Relaxed structures: Mg2ZnO3

A uniaxial stress strained Mg2ZnO3 along [001]. Positive strain is tensile. The atoms and the rest of the lattice relaxed, so that the only stress is the imposed one.

Mg2ZnO3 (I4/mmm), relaxed in TM (VASP):
{"group": "I4/mmm", "cell": {"a": 2.997, "c": 12.699}, "sites": [["Mg", "4e", 0, 0, 0.3344], ["O", "2b", 0, 0, 0.5], ["O", "4e", 0, 0, 0.1686], ["Zn", "2a", 0, 0, 0]]}

Mg2ZnO3 (I4/mmm), -1.6% uniaxial strain along [001], relaxed in r2SCAN (VASP):
{"group": "I4/mmm", "cell": {"a": 3.004, "c": 12.457}, "sites": [["Mg", "4e", 0, 0, 0.3343], ["O", "2b", 0, 0, 0.5], ["O", "4e", 0, 0, 0.1684], ["Zn", "2a", 0, 0, 0]]}

Mg2ZnO3 (I4/mmm), -1.6% uniaxial strain along [001], relaxed in PBEsol (Quantum ESPRESSO):
{"group": "I4/mmm", "cell": {"a": 3.011, "c": 12.477}, "sites": [["Mg", "4e", 0, 0, 0.3346], ["O", "2b", 0, 0, 0.5], ["O", "4e", 0, 0, 0.168], ["Zn", "2a", 0, 0, 0]]}

Mg2ZnO3 (I4/mmm), -1.6% uniaxial strain along [001], relaxed in TM (VASP):
{"group": "I4/mmm", "cell": {"a": 3.01, "c": 12.496}, "sites": [["Mg", "4e", 0, 0, 0.3346], ["O", "2b", 0, 0, 0.5], ["O", "4e", 0, 0, 0.1686], ["Zn", "2a", 0, 0, 0]]}

Mg2ZnO3 (I4/mmm), -1.6% uniaxial strain along [001], relaxed in AM05 (SIESTA):
{"group": "I4/mmm", "cell": {"a": 3.023, "c": 12.532}, "sites": [["Mg", "4e", 0, 0, 0.3351], ["O", "2b", 0, 0, 0.5], ["O", "4e", 0, 0, 0.1676], ["Zn", "2a", 0, 0, 0]]}

Mg2ZnO3 (I4/mmm), -0.8% uniaxial strain along [001], relaxed in r2SCAN (VASP):
{"group": "I4/mmm", "cell": {"a": 2.996, "c": 12.558}, "sites": [["Mg", "4e", 0, 0, 0.3343], ["O", "2b", 0, 0, 0.5], ["O", "4e", 0, 0, 0.1684], ["Zn", "2a", 0, 0, 0]]}

Mg2ZnO3 (I4/mmm), -0.8% uniaxial strain along [001], relaxed in PBEsol (Quantum ESPRESSO):
{"group": "I4/mmm", "cell": {"a": 3.003, "c": 12.578}, "sites": [["Mg", "4e", 0, 0, 0.3346], ["O", "2b", 0, 0, 0.5], ["O", "4e", 0, 0, 0.1681], ["Zn", "2a", 0, 0, 0]]}

Mg2ZnO3 (I4/mmm), -0.8% uniaxial strain along [001], relaxed in TM (VASP):
{"group": "I4/mmm", "cell": {"a": 3.003, "c": 12.598}, "sites": [["Mg", "4e", 0, 0, 0.3345], ["O", "2b", 0, 0, 0.5], ["O", "4e", 0, 0, 0.1686], ["Zn", "2a", 0, 0, 0]]}

Mg2ZnO3 (I4/mmm), -0.8% uniaxial strain along [001], relaxed in AM05 (SIESTA):
{"group": "I4/mmm", "cell": {"a": 3.015, "c": 12.634}, "sites": [["Mg", "4e", 0, 0, 0.3351], ["O", "2b", 0, 0, 0.5], ["O", "4e", 0, 0, 0.1675], ["Zn", "2a", 0, 0, 0]]}

Mg2ZnO3 (I4/mmm), +0.8% uniaxial strain along [001], relaxed in r2SCAN (VASP):
{"group": "I4/mmm", "cell": {"a": 2.983, "c": 12.76}, "sites": [["Mg", "4e", 0, 0, 0.3341], ["O", "2b", 0, 0, 0.5], ["O", "4e", 0, 0, 0.1684], ["Zn", "2a", 0, 0, 0]]}

Mg2ZnO3 (I4/mmm), +0.8% uniaxial strain along [001], relaxed in PBEsol (Quantum ESPRESSO):
{"group": "I4/mmm", "cell": {"a": 2.989, "c": 12.781}, "sites": [["Mg", "4e", 0, 0, 0.3345], ["O", "2b", 0, 0, 0.5], ["O", "4e", 0, 0, 0.1681], ["Zn", "2a", 0, 0, 0]]}

Mg2ZnO3 (I4/mmm), +0.8% uniaxial strain along [001], relaxed in TM (VASP):
{"group": "I4/mmm", "cell": {"a": 2.99, "c": 12.801}, "sites": [["Mg", "4e", 0, 0, 0.3343], ["O", "2b", 0, 0, 0.5], ["O", "4e", 0, 0, 0.1686], ["Zn", "2a", 0, 0, 0]]}

Mg2ZnO3 (I4/mmm), +0.8% uniaxial strain along [001], relaxed in AM05 (SIESTA):
{"group": "I4/mmm", "cell": {"a": 3.002, "c": 12.838}, "sites": [["Mg", "4e", 0, 0, 0.3351], ["O", "2b", 0, 0, 0.5], ["O", "4e", 0, 0, 0.1675], ["Zn", "2a", 0, 0, 0]]}

Mg2ZnO3 (I4/mmm), +1.6% uniaxial strain along [001], relaxed in r2SCAN (VASP):
{"group": "I4/mmm", "cell": {"a": 2.976, "c": 12.862}, "sites": [["Mg", "4e", 0, 0, 0.334], ["O", "2b", 0, 0, 0.5], ["O", "4e", 0, 0, 0.1685], ["Zn", "2a", 0, 0, 0]]}

Mg2ZnO3 (I4/mmm), +1.6% uniaxial strain along [001], relaxed in PBEsol (Quantum ESPRESSO):
{"group": "I4/mmm", "cell": {"a": 2.983, "c": 12.882}, "sites": [["Mg", "4e", 0, 0, 0.3344], ["O", "2b", 0, 0, 0.5], ["O", "4e", 0, 0, 0.1681], ["Zn", "2a", 0, 0, 0]]}

Mg2ZnO3 (I4/mmm), +1.6% uniaxial strain along [001], relaxed in TM (VASP):
{"group": "I4/mmm", "cell": {"a": 2.984, "c": 12.903}, "sites": [["Mg", "4e", 0, 0, 0.3343], ["O", "2b", 0, 0, 0.5], ["O", "4e", 0, 0, 0.1686], ["Zn", "2a", 0, 0, 0]]}

Mg2ZnO3 (I4/mmm), +1.6% uniaxial strain along [001], relaxed in AM05 (SIESTA):
{"group": "I4/mmm", "cell": {"a": 2.996, "c": 12.94}, "sites": [["Mg", "4e", 0, 0, 0.3351], ["O", "2b", 0, 0, 0.5], ["O", "4e", 0, 0, 0.1675], ["Zn", "2a", 0, 0, 0]]}

Mg2ZnO3 (I4/mmm), +1.6% uniaxial strain along [001], other dimensions held, relaxed in r2SCAN (VASP):
{"group": "I4/mmm", "cell": {"a": 2.989, "c": 12.862}, "sites": [["Mg", "4e", 0, 0, 0.334], ["O", "2b", 0, 0, 0.5], ["O", "4e", 0, 0, 0.1684], ["Zn", "2a", 0, 0, 0]]}

Mg2ZnO3 (I4/mmm), +1.6% uniaxial strain along [001], other dimensions held, relaxed in PBEsol (Quantum ESPRESSO):
{"group": "I4/mmm", "cell": {"a": 2.996, "c": 12.882}, "sites": [["Mg", "4e", 0, 0, 0.3345], ["O", "2b", 0, 0, 0.5], ["O", "4e", 0, 0, 0.168], ["Zn", "2a", 0, 0, 0]]}

Mg2ZnO3 (I4/mmm), +1.6% uniaxial strain along [001], other dimensions held, relaxed in TM (VASP):
{"group": "I4/mmm", "cell": {"a": 2.997, "c": 12.903}, "sites": [["Mg", "4e", 0, 0, 0.3343], ["O", "2b", 0, 0, 0.5], ["O", "4e", 0, 0, 0.1686], ["Zn", "2a", 0, 0, 0]]}

Mg2ZnO3 (I4/mmm), +1.6% uniaxial strain along [001], other dimensions held, relaxed in AM05 (SIESTA):
{"group": "I4/mmm", "cell": {"a": 3.008, "c": 12.94}, "sites": [["Mg", "4e", 0, 0, 0.3351], ["O", "2b", 0, 0, 0.5], ["O", "4e", 0, 0, 0.1675], ["Zn", "2a", 0, 0, 0]]}
